Relaxed structures: CrPt3

Biaxial strain was applied to CrPt3 in the (001) plane. Positive strain is tensile. The atoms and the rest of the lattice relaxed, so that the only stress is the imposed one.

CrPt3 (Pm-3m), spin-polarized, relaxed in BEEF-vdW (VASP):
{"group": "Pm-3m", "cell": {"a": 3.937}, "sites": [["Cr", "1a", 0, 0, 0], ["Pt", "3c", 0, 0.5, 0.5]]}

CrPt3 (Pm-3m), -1.5% biaxial strain in the (001) plane, spin-polarized, relaxed in r2SCAN (our DFT code):
{"group": "P4/mmm", "cell": {"a": 3.838, "c": 3.96}, "sites": [["Cr", "1a", 0, 0, 0], ["Pt", "1c", 0.5, 0.5, 0], ["Pt", "2e", 0, 0.5, 0.5]]}

CrPt3 (Pm-3m), -1.5% biaxial strain in the (001) plane, spin-polarized, relaxed in PBEsol (our DFT code):
{"group": "P4/mmm", "cell": {"a": 3.803, "c": 3.922}, "sites": [["Cr", "1a", 0, 0, 0], ["Pt", "1c", 0.5, 0.5, 0], ["Pt", "2e", 0, 0.5, 0.5]]}

CrPt3 (Pm-3m), -1.5% biaxial strain in the (001) plane, spin-polarized, relaxed in BEEF-vdW (VASP):
{"group": "P4/mmm", "cell": {"a": 3.878, "c": 4.0}, "sites": [["Cr", "1a", 0, 0, 0], ["Pt", "1c", 0.5, 0.5, 0], ["Pt", "2e", 0, 0.5, 0.5]]}

CrPt3 (Pm-3m), -1.5% biaxial strain in the (001) plane, spin-polarized, relaxed in LAK (VASP):
{"group": "P4/mmm", "cell": {"a": 3.889, "c": 4.016}, "sites": [["Cr", "1a", 0, 0, 0], ["Pt", "1c", 0.5, 0.5, 0], ["Pt", "2e", 0, 0.5, 0.5]]}

CrPt3 (Pm-3m), -1.5% biaxial strain in the (001) plane, spin-polarized, relaxed in HSE06 (our DFT code):
{"group": "P4/mmm", "cell": {"a": 3.838, "c": 3.992}, "sites": [["Cr", "1a", 0, 0, 0], ["Pt", "1c", 0.5, 0.5, 0], ["Pt", "2e", 0, 0.5, 0.5]]}

CrPt3 (Pm-3m), -1.5% biaxial strain in the (001) plane, spin-polarized, relaxed in LDA (SIESTA):
{"group": "P4/mmm", "cell": {"a": 3.771, "c": 3.891}, "sites": [["Cr", "1a", 0, 0, 0], ["Pt", "1c", 0.5, 0.5, 0], ["Pt", "2e", 0, 0.5, 0.5]]}

CrPt3 (Pm-3m), -0.75% biaxial strain in the (001) plane, spin-polarized, relaxed in r2SCAN (our DFT code):
{"group": "P4/mmm", "cell": {"a": 3.867, "c": 3.928}, "sites": [["Cr", "1a", 0, 0, 0], ["Pt", "1c", 0.5, 0.5, 0], ["Pt", "2e", 0, 0.5, 0.5]]}

CrPt3 (Pm-3m), -0.75% biaxial strain in the (001) plane, spin-polarized, relaxed in PBEsol (our DFT code):
{"group": "P4/mmm", "cell": {"a": 3.832, "c": 3.892}, "sites": [["Cr", "1a", 0, 0, 0], ["Pt", "1c", 0.5, 0.5, 0], ["Pt", "2e", 0, 0.5, 0.5]]}

CrPt3 (Pm-3m), -0.75% biaxial strain in the (001) plane, spin-polarized, relaxed in BEEF-vdW (VASP):
{"group": "P4/mmm", "cell": {"a": 3.908, "c": 3.969}, "sites": [["Cr", "1a", 0, 0, 0], ["Pt", "1c", 0.5, 0.5, 0], ["Pt", "2e", 0, 0.5, 0.5]]}

CrPt3 (Pm-3m), -0.75% biaxial strain in the (001) plane, spin-polarized, relaxed in LAK (VASP):
{"group": "P4/mmm", "cell": {"a": 3.919, "c": 3.983}, "sites": [["Cr", "1a", 0, 0, 0], ["Pt", "1c", 0.5, 0.5, 0], ["Pt", "2e", 0, 0.5, 0.5]]}

CrPt3 (Pm-3m), -0.75% biaxial strain in the (001) plane, spin-polarized, relaxed in HSE06 (our DFT code):
{"group": "P4/mmm", "cell": {"a": 3.867, "c": 3.958}, "sites": [["Cr", "1a", 0, 0, 0], ["Pt", "1c", 0.5, 0.5, 0], ["Pt", "2e", 0, 0.5, 0.5]]}

CrPt3 (Pm-3m), -0.75% biaxial strain in the (001) plane, spin-polarized, relaxed in LDA (SIESTA):
{"group": "P4/mmm", "cell": {"a": 3.8, "c": 3.86}, "sites": [["Cr", "1a", 0, 0, 0], ["Pt", "1c", 0.5, 0.5, 0], ["Pt", "2e", 0, 0.5, 0.5]]}

CrPt3 (Pm-3m), +0.75% biaxial strain in the (001) plane, spin-polarized, relaxed in r2SCAN (our DFT code):
{"group": "P4/mmm", "cell": {"a": 3.926, "c": 3.863}, "sites": [["Cr", "1a", 0, 0, 0], ["Pt", "1c", 0.5, 0.5, 0], ["Pt", "2e", 0, 0.5, 0.5]]}

CrPt3 (Pm-3m), +0.75% biaxial strain in the (001) plane, spin-polarized, relaxed in PBEsol (our DFT code):
{"group": "P4/mmm", "cell": {"a": 3.89, "c": 3.83}, "sites": [["Cr", "1a", 0, 0, 0], ["Pt", "1c", 0.5, 0.5, 0], ["Pt", "2e", 0, 0.5, 0.5]]}

CrPt3 (Pm-3m), +0.75% biaxial strain in the (001) plane, spin-polarized, relaxed in BEEF-vdW (VASP):
{"group": "P4/mmm", "cell": {"a": 3.967, "c": 3.905}, "sites": [["Cr", "1a", 0, 0, 0], ["Pt", "1c", 0.5, 0.5, 0], ["Pt", "2e", 0, 0.5, 0.5]]}

CrPt3 (Pm-3m), +0.75% biaxial strain in the (001) plane, spin-polarized, relaxed in LAK (VASP):
{"group": "P4/mmm", "cell": {"a": 3.978, "c": 3.914}, "sites": [["Cr", "1a", 0, 0, 0], ["Pt", "1c", 0.5, 0.5, 0], ["Pt", "2e", 0, 0.5, 0.5]]}

CrPt3 (Pm-3m), +0.75% biaxial strain in the (001) plane, spin-polarized, relaxed in HSE06 (our DFT code):
{"group": "P4/mmm", "cell": {"a": 3.926, "c": 3.852}, "sites": [["Cr", "1a", 0, 0, 0], ["Pt", "1c", 0.5, 0.5, 0], ["Pt", "2e", 0, 0.5, 0.5]]}

CrPt3 (Pm-3m), +0.75% biaxial strain in the (001) plane, spin-polarized, relaxed in LDA (SIESTA):
{"group": "P4/mmm", "cell": {"a": 3.857, "c": 3.795}, "sites": [["Cr", "1a", 0, 0, 0], ["Pt", "1c", 0.5, 0.5, 0], ["Pt", "2e", 0, 0.5, 0.5]]}

CrPt3 (Pm-3m), +1.5% biaxial strain in the (001) plane, spin-polarized, relaxed in r2SCAN (our DFT code):
{"group": "P4/mmm", "cell": {"a": 3.955, "c": 3.829}, "sites": [["Cr", "1a", 0, 0, 0], ["Pt", "1c", 0.5, 0.5, 0], ["Pt", "2e", 0, 0.5, 0.5]]}

CrPt3 (Pm-3m), +1.5% biaxial strain in the (001) plane, spin-polarized, relaxed in PBEsol (our DFT code):
{"group": "P4/mmm", "cell": {"a": 3.919, "c": 3.799}, "sites": [["Cr", "1a", 0, 0, 0], ["Pt", "1c", 0.5, 0.5, 0], ["Pt", "2e", 0, 0.5, 0.5]]}

CrPt3 (Pm-3m), +1.5% biaxial strain in the (001) plane, spin-polarized, relaxed in LDA (VASP):
{"group": "P4/mmm", "cell": {"a": 3.896, "c": 3.775}, "sites": [["Cr", "1a", 0, 0, 0], ["Pt", "1c", 0.5, 0.5, 0], ["Pt", "2e", 0, 0.5, 0.5]]}

CrPt3 (Pm-3m), +1.5% biaxial strain in the (001) plane, spin-polarized, relaxed in BEEF-vdW (VASP):
{"group": "P4/mmm", "cell": {"a": 3.996, "c": 3.872}, "sites": [["Cr", "1a", 0, 0, 0], ["Pt", "1c", 0.5, 0.5, 0], ["Pt", "2e", 0, 0.5, 0.5]]}

CrPt3 (Pm-3m), +1.5% biaxial strain in the (001) plane, spin-polarized, relaxed in LAK (VASP):
{"group": "P4/mmm", "cell": {"a": 4.008, "c": 3.877}, "sites": [["Cr", "1a", 0, 0, 0], ["Pt", "1c", 0.5, 0.5, 0], ["Pt", "2e", 0, 0.5, 0.5]]}

CrPt3 (Pm-3m), +1.5% biaxial strain in the (001) plane, spin-polarized, relaxed in HSE06 (our DFT code):
{"group": "P4/mmm", "cell": {"a": 3.955, "c": 3.823}, "sites": [["Cr", "1a", 0, 0, 0], ["Pt", "1c", 0.5, 0.5, 0], ["Pt", "2e", 0, 0.5, 0.5]]}

CrPt3 (Pm-3m), +1.5% biaxial strain in the (001) plane, other dimensions held, spin-polarized, relaxed in r2SCAN (our DFT code):
{"group": "P4/mmm", "cell": {"a": 3.955, "c": 3.896}, "sites": [["Cr", "1a", 0, 0, 0], ["Pt", "1c", 0.5, 0.5, 0], ["Pt", "2e", 0, 0.5, 0.5]]}

CrPt3 (Pm-3m), +1.5% biaxial strain in the (001) plane, other dimensions held, spin-polarized, relaxed in PBEsol (our DFT code):
{"group": "P4/mmm", "cell": {"a": 3.919, "c": 3.861}, "sites": [["Cr", "1a", 0, 0, 0], ["Pt", "1c", 0.5, 0.5, 0], ["Pt", "2e", 0, 0.5, 0.5]]}

CrPt3 (Pm-3m), +1.5% biaxial strain in the (001) plane, other dimensions held, spin-polarized, relaxed in BEEF-vdW (VASP):
{"group": "P4/mmm", "cell": {"a": 3.996, "c": 3.937}, "sites": [["Cr", "1a", 0, 0, 0], ["Pt", "1c", 0.5, 0.5, 0], ["Pt", "2e", 0, 0.5, 0.5]]}

CrPt3 (Pm-3m), +1.5% biaxial strain in the (001) plane, other dimensions held, spin-polarized, relaxed in LAK (VASP):
{"group": "P4/mmm", "cell": {"a": 4.008, "c": 3.949}, "sites": [["Cr", "1a", 0, 0, 0], ["Pt", "1c", 0.5, 0.5, 0], ["Pt", "2e", 0, 0.5, 0.5]]}

CrPt3 (Pm-3m), +1.5% biaxial strain in the (001) plane, other dimensions held, spin-polarized, relaxed in HSE06 (our DFT code):
{"group": "P4/mmm", "cell": {"a": 3.955, "c": 3.897}, "sites": [["Cr", "1a", 0, 0, 0], ["Pt", "1c", 0.5, 0.5, 0], ["Pt", "2e", 0, 0.5, 0.5]]}

CrPt3 (Pm-3m), +1.5% biaxial strain in the (001) plane, other dimensions held, spin-polarized, relaxed in LDA (SIESTA):
{"group": "P4/mmm", "cell": {"a": 3.886, "c": 3.829}, "sites": [["Cr", "1a", 0, 0, 0], ["Pt", "1c", 0.5, 0.5, 0], ["Pt", "2e", 0, 0.5, 0.5]]}
